Relaxed structures: Au6Ag2Ge

Films of Au6Ag2Ge were cut with (010) or (110) faces. Each has the bulk's composition, and bare surfaces. Indices refer to the conventional cell of the ordered crystal (Cmmm). The in-plane lattice was held at the bulk's, and all atoms relaxed.

The (110) surface of Au6Ag2Ge (Cmmm), 13.8 Å film, relaxed in r2SCAN:
18
Lattice="8.1437 0 0 0 2.8413 0 0 0 24.5625" pbc="T T F"
Au 5.181 1.421 6.346
Au 2.678 0 6.528
Ag 7.673 0 6.667
Au 1.201 1.421 8.579
Ge 3.928 1.421 8.857
Au 6.588 1.421 8.986
Ag 0.004 0 11.001
Au 5.157 0 11.099
Au 2.569 1.421 11.142
Au 0.98 1.421 13.421
Au 6.535 0 13.463
Ag 3.545 0 13.562
Au 5.104 1.421 15.577
Ge 7.764 1.421 15.705
Au 2.347 1.421 15.984
Ag 4.019 0 17.896
Au 0.87 0 18.035
Au 6.511 1.421 18.217

The (110) surface of Au6Ag2Ge (Cmmm), 13.8 Å film, relaxed in PBEsol:
18
Lattice="8.0584 0 0 0 2.817 0 0 0 24.5625" pbc="T T F"
Au 5.158 1.408 6.423
Au 2.675 0 6.627
Ag 7.626 0 6.747
Au 1.191 1.408 8.65
Ge 3.886 1.408 8.864
Au 6.517 1.408 9.027
Ag 0.003 0 11.023
Au 5.098 0 11.104
Au 2.555 1.408 11.157
Au 0.957 1.408 13.405
Ag 3.509 0 13.54
Au 6.471 0 13.458
Au 5.053 1.408 15.535
Ge 7.683 1.408 15.698
Au 2.321 1.408 15.912
Ag 3.944 0 17.815
Au 0.837 0 17.935
Au 6.412 1.408 18.14

The (110) surface of Au6Ag2Ge (Cmmm), 13.8 Å film, relaxed in r2SCAN+SOC:
18
Lattice="8.1136 0 0 0 2.8311 0 0 0 24.5625" pbc="T T F"
Au 5.149 1.416 6.358
Au 2.666 0 6.547
Ag 7.642 0 6.666
Au 1.192 1.416 8.584
Ge 3.909 1.416 8.865
Au 6.557 1.416 8.984
Ag 0.002 0 10.998
Au 5.139 0 11.101
Au 2.562 1.416 11.146
Au 0.973 1.416 13.416
Au 6.51 0 13.462
Ag 3.534 0 13.565
Au 5.092 1.416 15.579
Ge 7.74 1.416 15.697
Au 2.344 1.416 15.978
Ag 4.007 0 17.896
Au 0.869 0 18.016
Au 6.5 1.416 18.204
